Co3Pb2S2 (R-3m)

Co3Pb2S2 was built from Rh3Pb2S2 (R-3m) by replacing Rh by Co.

The geometry is from PBEsol (GPAW, 650 eV cutoff) under symmetry constraints. Single-point runs followed with all-electron LDA (FLEUR). Values from the machine-learned potential SevenNet-l3i5 and optB88-vdW (VASP) follow a separate relaxation.

Computing times, on virtual CPUs of a shared Intel Xeon server
Method | k-points | One run
PBEsol (GPAW) | 8×8×8 | 2.5 min on 8 CPUs
optB88-vdW (VASP) | 8×8×8 | not given
LDA (FLEUR) | 8×8×8 | not given
SevenNet-l3i5 | n/a | under 1 s on 1 CPU
One run is the wall time to compute the 7-atom cell from scratch, at fixed geometry with those k-points, plus any analysis of its bands, orbitals and charges, which differs between methods.

The formation energy's elemental references include the S8 molecule. The density of states is a broadened average over interpolated bands, and can be 20% or more from the value at the Fermi level itself. The spins were started parallel, and another order may lie lower.

Property | PBEsol | SevenNet-l3i5 | optB88-vdW | LDA
Formation energy (eV/atom) | −0.275 | −0.251 | −0.302 | n/a
Spin moment per atom (μB) | 0.13 | n/a | 0.14 | 0.00
Volume per atom (Å³) | 16.10 | 17.20 | 16.94 | n/a
Bulk modulus (GPa) | n/a | 80 | n/a | n/a
Density of states at E_F (states/eV per atom) | 0.60 | n/a | 0.65 | 0.86

It has no band gap in PBEsol, and the states at the Fermi level are mainly Co d.

At 0 K, SevenNet-l3i5 finds it unstable, with imaginary vibration at the zone centre (down to 50i cm⁻¹).

The crystal is trigonal (R-3m). Its primitive cell in POSCAR format:
Co3Pb2S2
1.0
2.6981 1.5577 4.4687
-2.6981 1.5577 4.4687
0 -3.1155 4.4687
S Co Pb
2 3 2
Direct
0.7224 0.7224 0.7224
0.2776 0.2776 0.2776
0.5 0 0
0 0 0.5
0 0.5 0
0.5 0.5 0.5
0 0 0